Hexagonal AsSeF from first principles

This crystal was derived from BiSeF (P63mc) by replacing Bi by As.

GPAW relaxed the cell in PBEsol, with GPAW's PBE PAW data sets, plane waves to 600 eV, Gaussian smearing of 0.02 eV. A copy was also relaxed with the hybrid HSE06 (VASP) and the machine-learned potential PET-MAD-S 1.6.

Computing times, on virtual CPUs of a shared Intel Xeon server
Method | k-points | One run
PBEsol (GPAW) | 8×8×3 | 34 s on 2 CPUs
r2SCAN (VASP) | 8×8×3 | not given
TASK (VASP) | 8×8×3 | not given
HSE06 (VASP) | 4×4×2 | not given
PET-MAD-S 1.6 | n/a | under 1 s on 1 CPU
One run is the wall time to compute the 6-atom cell from scratch, at fixed geometry with those k-points, plus any analysis of its bands, orbitals and charges, which differs between methods. Semilocal runs correct the energies, forces and stresses of HSE06 (VASP) for a coarse k-mesh, and a single run's time leaves them out.

The cell's proportions changed by 23% as it relaxed. A machine-learned potential finds that this structure, once disturbed, distorts and gains at least 36 meV per atom. The HSE06 k-mesh is coarse, which can put its gap about 0.05 eV off.

Property | PBEsol | HSE06 | PET-MAD-S 1.6
Band gap (eV) | 1.46 | 2.50 | n/a
Formation energy (eV/atom) | −0.896 | −0.860 | −0.902
Volume per atom (Å³) | 19.37 | 20.98 | 20.00
Bulk modulus (GPa) | 28 | n/a | n/a
Harmonic-mean electron mass (m_e) | 0.172 | 0.203 | n/a
Harmonic-mean hole mass (m_e) | 1.04 | 1.36 | n/a

In PBEsol the gap is indirect; the valence edge is mainly Se p and As p. BLYP in the program VASP disagrees on the volume per atom, giving 24.81 Å³. The hybrid HSE12 in the program VASP has no result, as its relaxation didn't settle in 14 steps.

At 0 K, PBEsol finds no imaginary vibration at the zone centre, though BLYP in the program VASP finds it unstable, with imaginary vibration at the zone centre (down to 33i cm⁻¹).

{"space_group": "P63mc (No. 186)", "abc_angstrom": [3.57, 3.57, 10.526], "angles": [90, 90, 120], "sites": [["F", "2a", 0, 0, 0.0893], ["Se", "2b", 0.3333, 0.6667, 0.3457], ["As", "2b", 0.6667, 0.3333, 0.4884]]}